Relaxed structures: ZrTiO4

In ZrTiO4, a fraction x of the Zr atoms was replaced by Hf. Every composition used one cell of 12 atoms with 2 of these sites, and the atoms and the lattice relaxed.

ZrTiO4 (P2/c), relaxed in BLYP (SIESTA):
{"group": "P2/c", "cell": {"a": 5.56, "b": 5.577, "c": 5.921, "beta": 117.61}, "sites": [["O", "4g", 0.1928, 0.1139, 0.6512], ["O", "4g", 0.2873, 0.366, 0.3405], ["Ti", "2e", 0, 0.1209, 0.25], ["Zr", "2f", 0.5, 0.3685, 0.75]]}

HfZrTi2O8 (P2), relaxed in BLYP (SIESTA):
{"group": "P2", "cell": {"a": 5.55, "b": 5.565, "c": 5.903, "beta": 117.73}, "sites": [["Hf", "1c", 0.5, 0.6305, 0], ["O", "2e", 0.1922, 0.1142, 0.4003], ["O", "2e", 0.1949, 0.8846, 0.9035], ["O", "2e", 0.2876, 0.3674, 0.0888], ["O", "2e", 0.2885, 0.6344, 0.5929], ["Ti", "1a", 0, 0.1201, 0], ["Ti", "1b", 0, 0.8789, 0.5], ["Zr", "1d", 0.5, 0.3693, 0.5]]}

HfTiO4 (P2/c), relaxed in BLYP (SIESTA):
{"group": "P2/c", "cell": {"a": 5.544, "b": 5.556, "c": 5.878, "beta": 117.89}, "sites": [["Hf", "2f", 0.5, 0.3701, 0.75], ["O", "4g", 0.1945, 0.1156, 0.6528], ["O", "4g", 0.2885, 0.3671, 0.3406], ["Ti", "2e", 0, 0.1205, 0.25]]}
